Relaxed structures from a DFT study of Ce on Si's site in GeSi (F-43m)

They can include metastable forms and reference structures, such as a clean host or a free molecule. Learned potentials proposed many of the starting structures, and made any amorphous part.

A periodic cell (CeGe27Si26, charge -1, atomic moments summing to 0.9 μB), relaxed in r2SCAN:
54
Lattice="-8.3202 0 8.3202 0 8.3202 8.3202 -8.3202 8.3202 0" pbc="T T T"
Ge -2.757 2.772 0.046
Ge -5.527 2.785 2.81
Ge -8.311 5.541 2.821
Ge -2.786 5.549 2.783
Ge -11.056 8.373 2.87
Ge -8.243 11.126 3.008
Si -6.889 6.964 4.141
Si -4.13 4.161 4.213
Si -9.669 9.755 4.274
Ge -2.938 8.299 5.407
Ge -8.303 2.754 5.569
Ge -11.049 5.531 5.593
Ge -5.574 5.535 5.555
Ge -8.28 8.283 5.587
Ge -13.779 8.366 5.587
Ge -11.031 11.128 5.623
Ge -5.513 11.068 5.555
Si -4.169 6.91 6.948
Si -6.85 4.107 6.994
Si -9.645 6.899 6.997
Si -12.38 9.74 6.971
Si -6.91 9.71 6.962
Si -9.664 12.551 6.99
Ge -0.816 7.509 7.523
Ge -5.53 8.305 8.349
Ge -8.301 11.098 8.346
Ge -13.827 5.549 8.354
Ge -8.265 5.485 8.386
Ge -11.058 8.281 8.362
Ge -13.732 11.026 8.386
Ge -11.092 13.886 8.4
Ce -7.811 1.416 8.979
Si -9.687 9.707 9.734
Si -12.468 12.481 9.74
Si -6.917 12.496 9.735
Si -9.652 4.133 9.825
Si -6.892 6.915 9.754
Si -12.505 6.975 9.766
Si -4.147 9.698 9.752
Si -9.714 15.283 9.806
Ge -14.115 8.406 10.853
Ge -8.303 8.302 11.115
Ge -11.111 11.057 11.121
Ge -13.814 13.856 11.145
Si -12.648 9.657 12.329
Si -9.701 6.926 12.496
Si -6.905 9.689 12.505
Si -9.703 12.454 12.497
Si -12.431 15.266 12.536
Si -15.197 12.549 12.567
Ge -16.571 13.927 13.922
Si -9.899 9.711 15.082
Si -12.46 12.471 15.281
Si -15.156 15.316 15.296

A periodic cell (CeGe27Si26, charge -1, atomic moments summing to 0.9 μB), relaxed in r2SCAN:
54
Lattice="-8.3202 0 8.3202 0 8.3202 8.3202 -8.3202 8.3202 0" pbc="T T T"
Ge -5.525 5.549 0.043
Ge -2.784 2.798 0.051
Ge -8.254 10.886 2.652
Ge -5.533 2.79 2.82
Ge -2.783 5.549 2.788
Ge -5.711 8.38 2.757
Ge -8.292 5.544 2.867
Ge -11.068 8.348 2.856
Si -4.137 4.168 4.219
Si -6.884 6.941 4.236
Si -9.656 9.74 4.2
Ge -2.841 8.339 5.505
Ge -8.274 2.78 5.638
Ge -11.077 5.542 5.623
Ge -5.53 5.543 5.614
Ge -8.316 8.304 5.6
Ge -13.792 8.362 5.593
Ge -11.038 11.106 5.595
Ge -5.565 11.089 5.55
Si -9.685 6.927 7.016
Si -4.139 6.947 6.994
Si -6.929 9.715 6.97
Si -12.422 9.77 7.022
Si -9.684 12.533 6.986
Si -6.85 4.16 7.051
Ge -0.788 7.474 7.5
Ge -8.304 5.519 8.406
Ge -11.088 8.307 8.403
Ge -5.545 8.324 8.363
Ge -8.315 11.102 8.356
Ge -11.005 13.959 8.428
Ge -13.624 11.271 8.468
Ce -15.519 9.262 8.681
Si -9.684 4.126 9.802
Si -6.913 6.939 9.764
Si -12.525 6.978 9.806
Si -9.695 9.728 9.761
Si -4.151 9.707 9.758
Si -6.933 12.496 9.75
Si -9.609 15.347 9.84
Si -12.351 12.624 9.85
Ge -8.311 8.32 11.138
Ge -11.078 11.083 11.179
Ge -13.864 13.875 11.182
Si -12.568 9.688 12.442
Si -15.284 12.363 12.377
Si -9.712 6.934 12.506
Si -6.914 9.713 12.527
Si -12.435 15.27 12.54
Si -9.68 12.475 12.567
Ge -16.604 13.774 13.784
Si -15.163 15.156 15.133
Si -9.81 9.753 15.228
Si -12.497 12.468 15.284

A periodic cell (CeGe27Si26, charge +1, atomic moments summing to 0.9 μB), relaxed in r2SCAN:
54
Lattice="-8.3202 0 8.3202 0 8.3202 8.3202 -8.3202 8.3202 0" pbc="T T T"
Ge -2.758 2.76 0.033
Ge -5.515 5.517 0.042
Ge -5.506 2.747 2.811
Ge -8.21 5.464 2.908
Ge -11.098 8.357 2.907
Si -4.12 4.151 4.174
Si -6.857 6.972 4.19
Si -9.609 9.735 4.173
Ge -5.499 5.544 5.548
Ge -11.023 11.091 5.532
Ge -8.246 2.724 5.63
Ge -11.058 5.536 5.629
Ge -13.883 8.342 5.644
Ge -8.285 8.304 5.577
Si -4.136 6.96 6.926
Si -6.889 9.704 6.935
Si -9.613 12.461 6.906
Si -6.872 4.203 6.982
Si -9.662 6.937 6.988
Si -12.388 9.733 6.975
Ge -0.623 7.616 7.887
Ge -5.085 3.198 8.267
Ge -2.572 5.685 8.253
Ge -5.513 8.324 8.336
Ge -8.27 11.076 8.332
Ge -8.293 5.534 8.383
Ge -11.06 8.298 8.388
Ce -15.255 9.521 8.58
Si -6.882 6.938 9.725
Si -9.655 9.711 9.729
Si -4.125 9.683 9.741
Si -6.896 12.446 9.741
Si -9.661 4.116 9.756
Si -12.503 6.961 9.768
Si -12.222 12.679 9.842
Si -9.643 15.238 10.002
Ge -16.554 10.888 10.92
Ge -14.004 8.389 10.997
Ge -11.089 5.526 11.064
Ge -8.29 8.297 11.109
Ge -11.015 11.076 11.147
Ge -13.812 13.909 11.136
Si -15.216 12.34 12.307
Si -12.54 9.689 12.387
Si -9.694 6.901 12.455
Si -6.908 9.684 12.504
Si -9.662 12.454 12.59
Si -12.463 15.26 12.6
Ge -16.591 13.715 13.683
Ge -11.15 8.312 13.75
Ge -13.85 11.076 13.831
Si -9.813 9.66 15.208
Si -15.283 15.048 15.168
Si -12.479 12.446 15.259

A periodic cell (CeGe27Si26, charge +1, atomic moments summing to 0.9 μB), relaxed in r2SCAN:
54
Lattice="-8.3202 0 8.3202 0 8.3202 8.3202 -8.3202 8.3202 0" pbc="T T T"
Ge -2.7 2.724 0.044
Ge -5.465 5.49 0.033
Ge -11.012 8.347 2.728
Ge -5.529 2.768 2.789
Ge -8.278 5.533 2.795
Ge -2.842 5.619 2.789
Ge -0.411 3.399 3.414
Si -6.867 6.97 4.121
Si -4.172 4.181 4.177
Si -9.775 9.732 4.316
Ge -13.791 8.332 5.509
Ge -2.799 8.298 5.546
Ge -8.318 13.833 5.533
Ge -8.273 2.779 5.559
Ge -11.027 5.544 5.55
Ge -5.573 5.55 5.551
Ge -8.252 8.311 5.562
Ge -5.451 11.027 5.614
Ge -2.886 2.794 5.666
Si -9.679 6.949 6.946
Si -4.161 6.914 6.937
Si -6.874 4.134 6.976
Si -12.571 9.725 7.042
Si -6.905 9.71 6.974
Si -9.69 12.461 6.959
Ge -0.089 7.93 7.954
Ge -8.258 5.559 8.322
Ge -11.088 8.331 8.317
Ge -5.523 8.295 8.336
Ge -8.306 11.079 8.346
Ge -11.146 13.8 8.314
Ge -14.036 10.959 8.473
Si -9.741 4.278 9.716
Si -6.915 6.947 9.743
Si -12.5 6.993 9.709
Si -9.709 9.709 9.721
Si -4.15 9.706 9.717
Si -12.52 12.4 9.681
Si -6.909 12.471 9.711
Si -9.697 15.16 9.662
Ce -16.332 9.759 9.957
Ge -13.935 8.4 10.965
Ge -8.315 8.327 11.103
Ge -11.098 11.084 11.103
Ge -13.78 13.898 11.065
Si -12.497 9.663 12.435
Si -9.693 6.947 12.487
Si -6.916 9.698 12.485
Si -9.685 12.461 12.479
Si -12.377 15.27 12.471
Si -15.035 12.532 12.576
Si -15.073 15.108 15.131
Si -9.679 9.675 15.203
Si -12.379 12.472 15.274

A periodic cell (CeGe27Si26, charge +1, atomic moments summing to 0.9 μB), relaxed in r2SCAN:
54
Lattice="-8.3202 0 8.3202 0 8.3202 8.3202 -8.3202 8.3202 0" pbc="T T T"
Ce -7.835 8.858 2.291
Ge -2.73 0.02 2.721
Ge -5.501 2.777 2.737
Ge -8.241 5.549 2.732
Si -4.138 4.162 4.143
Si -6.77 6.878 4.186
Si -9.751 9.783 4.232
Ge -5.474 0.005 5.481
Ge -8.256 2.8 5.494
Ge -11.024 5.565 5.502
Ge -8.24 8.341 5.524
Ge -2.841 2.803 5.636
Ge -5.497 5.462 5.621
Si -9.635 6.947 6.879
Si -4.117 6.938 6.915
Si -6.863 9.735 6.91
Si -9.668 12.474 6.938
Si -6.878 4.05 7.022
Si -12.538 9.687 7.013
Ge -11.049 2.784 8.275
Ge -13.806 5.581 8.278
Ge -8.262 5.56 8.276
Ge -11.004 8.329 8.264
Ge -5.501 8.322 8.294
Ge -8.259 11.097 8.301
Ge -11.141 13.781 8.294
Ge -14.064 10.814 8.554
Si -9.736 4.263 9.64
Si -12.348 6.926 9.648
Si -9.707 15.186 9.592
Si -6.888 6.941 9.68
Si -9.647 9.716 9.68
Si -4.116 9.732 9.659
Si -12.539 12.373 9.686
Si -6.857 12.499 9.656
Ge -13.532 8.373 11.049
Ge -11.078 5.567 11.097
Ge -8.266 8.325 11.06
Ge -11.008 11.127 11.058
Ge -13.803 13.888 11.057
Ge -8.386 3.141 11.179
Si -9.656 6.948 12.449
Si -6.883 9.715 12.442
Si -9.636 12.513 12.443
Si -12.404 15.265 12.435
Si -12.336 9.76 12.493
Si -15.166 12.582 12.524
Ge -11.051 8.305 13.836
Ge -13.802 11.105 13.836
Ge -16.629 13.877 13.869
Si -9.709 9.758 15.129
Si -15.179 15.239 15.14
Si -12.422 12.514 15.213
Ge -8.28 8.348 16.313

A periodic cell (CeGe27Si26, charge +1, net moment 1 μB), relaxed in HSE06:
54
Lattice="-8.3202 0 8.3202 0 8.3202 8.3202 -8.3202 8.3202 0" pbc="T T T"
Ge -2.814 5.581 2.785
Ge -0.465 2.909 3.24
Si -4.196 4.169 4.137
Si -6.936 7.003 4.066
Si -9.875 9.526 4.329
Ge -5.55 5.647 5.452
Ge -5.53 11.012 5.54
Ge -2.839 2.822 5.617
Ge -8.3 8.239 5.6
Ge -8.329 13.903 5.595
Si -6.908 4.192 6.794
Si -9.692 6.819 6.949
Si -4.144 6.939 6.916
Si -12.413 9.451 6.876
Si -6.941 9.683 6.947
Si -9.683 12.49 6.975
Ge -4.944 3.113 7.717
Ge -2.678 5.651 8.323
Ge -5.54 8.289 8.315
Ge -2.765 11.014 8.305
Ge -8.309 11.07 8.336
Ge -5.539 13.832 8.313
Ge -8.275 5.455 8.361
Ge -11.033 8.2 8.384
Ge -16.462 8.429 8.481
Ce -15.177 10.839 9.639
Si -9.788 4.14 9.73
Si -12.553 6.941 9.736
Si -6.929 6.916 9.703
Si -9.689 9.679 9.706
Si -4.173 9.685 9.714
Si -12.341 12.513 9.682
Si -6.936 12.482 9.71
Si -9.615 15.325 9.712
Ge -14.02 8.423 10.913
Ge -13.911 13.772 11.049
Ge -8.323 8.276 11.1
Ge -11.093 11.015 11.109
Ge -5.561 11.071 11.083
Ge -8.327 13.851 11.101
Ge -11.151 16.557 11.076
Si -12.53 9.599 12.425
Si -9.719 6.926 12.496
Si -6.927 9.678 12.466
Si -9.696 12.44 12.472
Si -12.498 15.137 12.467
Si -15.28 12.459 12.566
Ge -13.925 16.522 13.815
Ge -11.089 8.333 13.864
Ge -8.332 11.014 13.869
Ge -11.097 13.778 13.87
Si -9.652 9.6 15.306
Si -12.488 12.423 15.262
Si -15.283 15.265 15.333

A periodic cell (CeGe27Si26), relaxed in HSE06:
54
Lattice="-8.3202 0 8.3202 0 8.3202 8.3202 -8.3202 8.3202 0" pbc="T T T"
Ge -2.806 5.543 2.783
Ge -0.312 2.795 3.106
Si -6.945 7.012 4.069
Si -4.181 4.148 4.155
Si -9.857 9.576 4.31
Ge -5.558 5.646 5.434
Ge -2.775 8.309 5.548
Ge -5.54 11.017 5.54
Ge -8.323 8.251 5.586
Ge -11.181 11.078 5.63
Ge -8.33 13.859 5.593
Si -6.946 4.241 6.809
Si -4.157 6.926 6.93
Si -6.949 9.678 6.944
Si -9.712 6.847 6.955
Si -12.517 9.509 6.97
Si -9.712 12.465 6.957
Ge -4.783 3.408 7.564
Ge -5.548 8.293 8.323
Ge -2.759 11.018 8.322
Ge -8.322 11.067 8.331
Ge -5.543 13.827 8.321
Ge -10.994 13.958 8.337
Ge -8.314 5.477 8.374
Ge -11.074 8.215 8.382
Ge -16.472 8.384 8.463
Ce -15.035 10.778 9.45
Si -6.936 6.917 9.714
Si -9.707 9.678 9.707
Si -4.168 9.677 9.725
Si -6.94 12.466 9.713
Si -12.37 12.552 9.733
Si -9.627 15.324 9.723
Si -9.759 4.116 9.757
Si -12.537 6.916 9.755
Ge -14.007 8.402 10.914
Ge -8.333 8.282 11.108
Ge -11.105 11.024 11.115
Ge -5.558 11.066 11.095
Ge -13.924 13.795 11.098
Ge -8.326 13.846 11.103
Ge -11.135 16.569 11.103
Si -12.532 9.595 12.436
Si -9.716 6.902 12.498
Si -6.929 9.674 12.483
Si -15.299 12.439 12.55
Si -9.702 12.446 12.483
Si -12.501 15.163 12.492
Ge -8.332 11.02 13.885
Ge -11.106 13.785 13.884
Ge -13.929 16.529 13.854
Si -9.662 9.592 15.309
Si -12.491 12.411 15.271
Si -15.3 15.231 15.314

A periodic cell (CeGe27Si26, charge -1, net moment 1 μB), relaxed in HSE06:
54
Lattice="-8.3202 0 8.3202 0 8.3202 8.3202 -8.3202 8.3202 0" pbc="T T T"
Ge -2.802 5.524 2.776
Ge -8.45 10.992 2.949
Si -6.941 7.009 4.076
Si -4.161 4.147 4.175
Si -9.793 9.609 4.249
Ge -5.555 5.65 5.448
Ge -5.555 11.034 5.539
Ge -8.329 8.256 5.576
Ge -11.133 11.022 5.579
Ge -8.328 13.836 5.599
Si -6.969 4.273 6.847
Si -4.157 6.951 6.935
Si -6.957 9.683 6.945
Si -9.742 12.463 6.944
Si -9.726 6.878 6.964
Si -12.541 9.615 6.983
Ge -4.66 3.66 7.443
Ge -5.557 8.304 8.334
Ge -2.75 11.031 8.343
Ge -8.339 11.075 8.328
Ge -5.545 13.835 8.33
Ge -11.032 13.94 8.348
Ge -8.351 5.496 8.389
Ge -11.111 8.253 8.365
Ge -16.505 8.329 8.461
Ce -14.904 10.639 9.227
Si -6.949 6.925 9.729
Si -9.727 9.689 9.713
Si -4.166 9.679 9.735
Si -6.944 12.462 9.718
Si -9.655 15.295 9.729
Si -9.726 4.097 9.797
Si -12.522 6.918 9.764
Si -12.439 12.557 9.765
Ge -14.005 8.39 10.922
Ge -8.348 8.296 11.121
Ge -11.127 11.043 11.121
Ge -5.552 11.074 11.111
Ge -13.946 13.814 11.145
Ge -8.329 13.838 11.114
Ge -11.125 16.573 11.115
Si -12.542 9.604 12.443
Si -9.722 6.894 12.509
Si -6.936 9.685 12.5
Si -15.334 12.428 12.535
Si -9.714 12.451 12.501
Si -12.511 15.193 12.512
Ge -11.095 8.325 13.868
Ge -8.333 11.037 13.912
Ge -11.117 13.802 13.9
Ge -13.921 16.563 13.889
Si -9.668 9.595 15.322
Si -12.496 12.408 15.285
Si -15.308 15.222 15.302

A periodic cell (CeGe27Si26, charge -2, net moment 2 μB), relaxed in HSE06:
54
Lattice="-8.3202 0 8.3202 0 8.3202 8.3202 -8.3202 8.3202 0" pbc="T T T"
Ge -8.182 8.334 0.182
Ge -2.799 5.506 2.772
Ge -8.388 10.916 2.864
Si -6.96 6.981 4.101
Si -4.155 4.141 4.186
Si -9.783 9.63 4.231
Ge -5.548 5.648 5.46
Ge -5.562 11.034 5.53
Ge -8.327 2.717 5.61
Ge -8.345 8.258 5.576
Ge -11.152 10.998 5.603
Ge -8.314 13.82 5.593
Si -6.973 4.3 6.857
Si -4.149 6.967 6.928
Si -6.961 9.68 6.944
Si -9.748 12.464 6.936
Si -9.73 6.88 6.977
Si -12.593 9.606 7.026
Ge -4.659 3.7 7.445
Ge -2.707 5.635 8.339
Ge -5.565 8.299 8.34
Ge -2.748 11.031 8.343
Ge -8.351 11.069 8.329
Ge -5.548 13.831 8.328
Ge -8.366 5.487 8.393
Ge -11.131 8.245 8.359
Ce -14.745 10.557 9.153
Si -6.96 6.914 9.739
Si -9.742 9.675 9.711
Si -4.169 9.677 9.737
Si -6.946 12.454 9.719
Si -9.665 15.293 9.741
Si -9.713 4.074 9.808
Si -12.528 6.909 9.777
Si -12.437 12.612 9.764
Ge -14.031 8.352 10.946
Ge -8.355 8.295 11.128
Ge -11.148 11.048 11.105
Ge -5.557 11.065 11.122
Ge -8.344 13.822 11.12
Ge -11.128 16.574 11.125
Ge -13.946 13.812 11.157
Si -12.555 9.596 12.433
Si -9.727 6.885 12.515
Si -6.937 9.67 12.516
Si -15.35 12.4 12.502
Si -9.723 12.43 12.507
Si -12.53 15.202 12.509
Ge -11.089 8.345 13.866
Ge -11.121 13.809 13.894
Ge -13.915 16.554 13.909
Si -9.658 9.587 15.338
Si -12.497 12.404 15.279
Si -15.323 15.229 15.315

A periodic cell (CeGe27Si26, charge +2, net moment 2 μB), relaxed in HSE06:
54
Lattice="-8.3202 0 8.3202 0 8.3202 8.3202 -8.3202 8.3202 0" pbc="T T T"
Ge -2.828 5.599 2.785
Ge -0.481 2.937 3.244
Si -4.205 4.174 4.124
Si -6.964 6.994 4.077
Si -9.877 9.512 4.331
Ge -5.541 5.646 5.456
Ge -2.821 2.858 5.597
Ge -0.01 5.603 5.61
Ge -8.303 8.242 5.615
Ge -5.541 11.011 5.552
Si -6.908 4.177 6.804
Si -9.69 6.804 6.942
Si -4.148 6.944 6.921
Si -12.387 9.442 6.85
Si -6.945 9.682 6.957
Si -9.669 12.494 6.982
Ge -4.973 3.063 7.735
Ge -2.68 5.648 8.314
Ge -5.542 8.29 8.316
Ge -2.779 11.014 8.315
Ge -8.305 11.072 8.337
Ge -5.54 13.82 8.314
Ge -8.265 5.46 8.368
Ge -11.011 8.208 8.371
Ge -16.451 8.406 8.492
Si -9.795 4.149 9.724
Si -6.93 6.924 9.702
Si -12.55 6.95 9.697
Si -9.678 9.679 9.701
Si -4.183 9.683 9.717
Ce -15.196 10.838 9.701
Si -12.353 12.493 9.677
Si -6.934 12.475 9.709
Si -9.622 15.319 9.741
Ge -14.032 8.398 10.907
Ge -5.6 5.454 11.037
Ge -2.845 8.242 11.079
Ge -8.321 8.28 11.1
Ge -11.082 11.014 11.098
Ge -5.561 11.072 11.079
Ge -8.325 13.834 11.098
Si -12.536 9.628 12.418
Si -9.714 6.931 12.491
Si -6.923 9.68 12.455
Si -9.698 12.436 12.472
Si -12.492 15.121 12.463
Si -15.281 12.462 12.574
Ge -5.589 8.212 13.789
Ge -11.086 8.334 13.865
Ge -8.322 11.016 13.856
Ge -11.096 13.769 13.869
Si -9.642 9.632 15.313
Si -12.487 12.423 15.26
Si -15.239 15.277 15.327

A periodic cell (CeGe27Si26, charge -4), relaxed in HSE06:
54
Lattice="-8.3202 0 8.3202 0 8.3202 8.3202 -8.3202 8.3202 0" pbc="T T T"
Ge -5.494 2.778 2.769
Ge -0.994 3.495 3.803
Si -6.847 6.933 4.102
Si -4.083 4.172 4.15
Si -9.757 9.531 4.194
Ge -5.535 5.515 5.505
Ge -8.271 8.244 5.525
Ge -13.823 8.293 5.535
Ge -8.277 2.762 5.58
Ge -11.163 11.002 5.61
Si -9.663 6.921 6.91
Si -4.114 6.91 6.892
Si -6.907 9.722 6.87
Si -9.706 12.488 6.852
Si -6.838 4.15 6.956
Si -12.594 9.723 7.035
Ge -10.989 2.779 8.343
Ge -8.26 5.583 8.253
Ge -11.082 8.304 8.273
Ge -5.497 8.336 8.27
Ge -8.312 11.103 8.264
Ge -11.056 13.822 8.315
Ge -16.446 8.318 8.388
Ge -14.048 10.948 8.511
Si -12.503 12.46 9.626
Si -9.655 15.238 9.626
Si -9.478 4.157 9.688
Si -12.444 6.939 9.691
Si -6.882 6.966 9.657
Si -9.695 9.711 9.666
Si -4.102 9.717 9.685
Si -6.897 12.473 9.673
Ce -16.118 10.285 10.538
Ge -13.931 8.357 10.894
Ge -11.009 5.548 11.022
Ge -5.48 5.57 11.041
Ge -11.079 16.551 11.041
Ge -8.291 8.331 11.066
Ge -11.115 11.082 11.06
Ge -8.299 13.853 11.08
Si -15.233 12.465 12.262
Si -12.514 9.638 12.409
Si -12.46 15.23 12.432
Si -9.698 6.978 12.472
Si -6.894 9.708 12.474
Si -9.678 12.437 12.461
Ge -8.258 5.536 13.78
Ge -13.867 11.109 13.772
Ge -11.064 13.845 13.844
Ge -11.068 8.367 13.852
Si -12.442 12.427 15.231
Si -15.238 15.242 15.209
Si -9.621 9.634 15.301
Ge -13.816 13.853 16.595

A periodic cell (CeGe27Si26, charge -3, net moment 1 μB), relaxed in HSE06:
54
Lattice="-8.3202 0 8.3202 0 8.3202 8.3202 -8.3202 8.3202 0" pbc="T T T"
Ge -2.699 2.718 0.025
Ge -0.829 3.728 3.686
Si -9.548 9.592 3.927
Si -6.873 6.925 4.114
Si -4.137 4.144 4.18
Ge -11.003 10.974 5.431
Ge -5.565 5.51 5.523
Ge -8.31 8.26 5.496
Si -12.418 9.657 6.842
Si -6.833 4.069 6.94
Si -9.662 6.886 6.913
Si -4.133 6.892 6.916
Si -6.943 9.68 6.884
Si -9.726 12.468 6.873
Ge -8.253 5.486 8.282
Ge -11.076 8.269 8.281
Ge -5.522 8.311 8.285
Ge -13.821 10.877 8.28
Ge -8.326 11.077 8.28
Ge -11.049 13.82 8.333
Ge -16.437 8.38 8.518
Si -12.479 12.393 9.597
Si -9.65 15.247 9.639
Si -9.772 4.313 9.695
Si -6.902 6.92 9.679
Si -12.536 6.986 9.685
Si -9.707 9.686 9.678
Si -4.125 9.656 9.719
Si -6.926 12.45 9.696
Ce -15.819 10.59 10.301
Ge -14.027 8.363 10.911
Ge -13.795 13.824 11.008
Ge -11.181 5.653 11.108
Ge -8.308 8.302 11.077
Ge -11.12 11.047 11.08
Ge -5.52 11.062 11.09
Ge -8.318 13.838 11.091
Ge -11.061 16.537 11.071
Si -12.54 9.606 12.404
Si -12.474 15.204 12.428
Si -9.728 6.981 12.505
Si -6.908 9.675 12.476
Si -9.687 12.413 12.47
Si -15.175 12.683 12.529
Ge -13.871 11.068 13.804
Ge -11.085 13.814 13.849
Ge -13.845 16.569 13.845
Ge -8.31 5.658 13.943
Ge -11.101 8.372 13.883
Ge -8.303 11.034 13.898
Si -9.611 9.592 15.326
Si -12.457 12.418 15.257
Si -15.237 15.316 15.322
Ge -13.846 13.827 16.618

A periodic cell (CeGe27Si26), relaxed in HSE06:
54
Lattice="-8.3202 0 8.3202 0 8.3202 8.3202 -8.3202 8.3202 0" pbc="T T T"
Ge -2.804 5.525 2.787
Ge -8.574 11.043 3.05
Si -6.93 7.019 4.055
Si -4.177 4.142 4.174
Si -9.857 9.576 4.309
Ge -5.56 5.648 5.442
Ge -2.77 8.316 5.548
Ge -5.541 11.014 5.541
Ge -8.318 8.244 5.579
Ge -11.195 11.043 5.642
Ge -8.336 13.837 5.593
Si -6.956 4.241 6.811
Si -4.149 6.929 6.924
Si -6.952 9.675 6.946
Si -9.718 6.854 6.954
Si -12.561 9.528 7.009
Si -9.735 12.459 6.956
Ge -4.8 3.456 7.587
Ge -5.545 8.288 8.32
Ge -2.759 11.015 8.322
Ge -8.326 11.072 8.33
Ge -5.541 13.833 8.32
Ge -11 13.961 8.342
Ge -8.317 5.483 8.381
Ge -11.083 8.223 8.385
Ge -16.438 8.408 8.471
Ce -15.017 10.784 9.42
Si -6.941 6.924 9.719
Si -9.706 9.677 9.708
Si -4.17 9.674 9.726
Si -6.94 12.47 9.712
Si -12.37 12.556 9.747
Si -9.613 15.333 9.71
Si -9.742 4.101 9.758
Si -12.534 6.916 9.761
Ge -14.016 8.429 10.883
Ge -8.338 8.283 11.114
Ge -11.103 11.018 11.117
Ge -5.556 11.071 11.098
Ge -13.935 13.8 11.101
Ge -8.325 13.852 11.102
Ge -11.13 16.562 11.098
Si -12.533 9.596 12.431
Si -9.718 6.894 12.502
Si -6.929 9.675 12.482
Si -15.3 12.424 12.534
Si -9.703 12.452 12.485
Si -12.504 15.17 12.496
Ge -8.332 11.017 13.884
Ge -11.11 13.787 13.887
Ge -13.936 16.536 13.861
Si -9.654 9.594 15.312
Si -12.494 12.408 15.274
Si -15.307 15.227 15.31

A periodic cell (CeGe27Si26, charge -1, net moment 1 μB), relaxed in HSE06:
54
Lattice="-8.3202 0 8.3202 0 8.3202 8.3202 -8.3202 8.3202 0" pbc="T T T"
Ge -2.779 5.518 2.767
Ge -8.512 10.966 2.979
Si -6.96 7.015 4.07
Si -4.161 4.152 4.165
Si -9.853 9.606 4.298
Ge -5.55 5.672 5.42
Ge -5.549 11.023 5.534
Ge -8.344 8.256 5.584
Ge -8.314 13.83 5.571
Ge -11.216 11.038 5.664
Si -6.958 4.303 6.791
Si -4.145 6.944 6.922
Si -6.956 9.677 6.943
Si -9.726 12.467 6.942
Si -9.725 6.865 6.971
Si -12.642 9.543 7.077
Ge -4.747 3.555 7.546
Ge -5.555 8.29 8.329
Ge -2.756 11.021 8.33
Ge -8.337 11.067 8.331
Ge -5.544 13.824 8.324
Ge -10.987 13.975 8.338
Ge -8.323 5.485 8.373
Ge -11.106 8.233 8.371
Ge -16.466 8.358 8.497
Ce -14.887 10.681 9.274
Si -6.949 6.92 9.727
Si -9.722 9.67 9.707
Si -4.171 9.675 9.732
Si -6.944 12.461 9.719
Si -9.639 15.318 9.744
Si -9.713 4.078 9.766
Si -12.529 6.907 9.764
Si -12.363 12.616 9.762
Ge -14.023 8.386 10.909
Ge -8.343 8.289 11.118
Ge -11.118 11.029 11.107
Ge -5.557 11.065 11.111
Ge -13.932 13.803 11.112
Ge -8.339 13.83 11.119
Ge -11.141 16.569 11.122
Si -12.547 9.593 12.428
Si -9.72 6.896 12.506
Si -6.928 9.664 12.496
Si -15.316 12.399 12.499
Si -9.711 12.428 12.502
Si -12.529 15.183 12.5
Ge -11.084 8.336 13.87
Ge -8.318 11.02 13.907
Ge -11.112 13.801 13.884
Ge -13.925 16.541 13.885
Si -9.647 9.588 15.338
Si -12.491 12.408 15.27
Si -15.312 15.223 15.313

A periodic cell (CeGe27Si26, charge +1, net moment 1 μB), relaxed in DD-RSH-CAM:
54
Lattice="-8.3202 0 8.3202 0 8.3202 8.3202 -8.3202 8.3202 0" pbc="T T T"
Ge -2.812 5.58 2.785
Ge -0.479 2.915 3.255
Si -4.196 4.169 4.138
Si -6.937 7.005 4.063
Si -9.883 9.515 4.336
Ge -5.551 5.648 5.451
Ge -5.528 11.01 5.538
Ge -2.84 2.82 5.617
Ge -8.297 8.236 5.603
Ge -8.329 13.902 5.594
Si -6.911 4.191 6.796
Si -9.693 6.818 6.949
Si -4.143 6.938 6.914
Si -12.412 9.444 6.875
Si -6.939 9.685 6.948
Si -9.684 12.49 6.974
Ge -4.931 3.124 7.704
Ge -2.677 5.653 8.325
Ge -5.538 8.287 8.313
Ge -2.762 11.012 8.303
Ge -8.309 11.071 8.336
Ge -5.537 13.83 8.312
Ge -8.275 5.456 8.361
Ge -11.031 8.197 8.387
Ge -16.451 8.431 8.49
Ce -15.176 10.866 9.639
Si -9.785 4.14 9.728
Si -12.554 6.939 9.736
Si -6.929 6.918 9.703
Si -9.689 9.68 9.708
Si -4.173 9.686 9.712
Si -12.343 12.512 9.684
Si -6.936 12.483 9.71
Si -9.611 15.328 9.713
Ge -14.03 8.425 10.901
Ge -13.911 13.773 11.048
Ge -8.323 8.276 11.101
Ge -11.096 11.014 11.11
Ge -5.561 11.071 11.083
Ge -8.328 13.848 11.102
Ge -11.154 16.555 11.073
Si -12.536 9.594 12.418
Si -9.72 6.927 12.497
Si -6.928 9.679 12.466
Si -9.697 12.438 12.473
Si -12.499 15.136 12.467
Si -15.278 12.459 12.564
Ge -13.928 16.519 13.813
Ge -11.09 8.337 13.864
Ge -8.333 11.013 13.871
Ge -11.097 13.777 13.87
Si -9.644 9.596 15.311
Si -12.487 12.421 15.261
Si -15.283 15.264 15.335
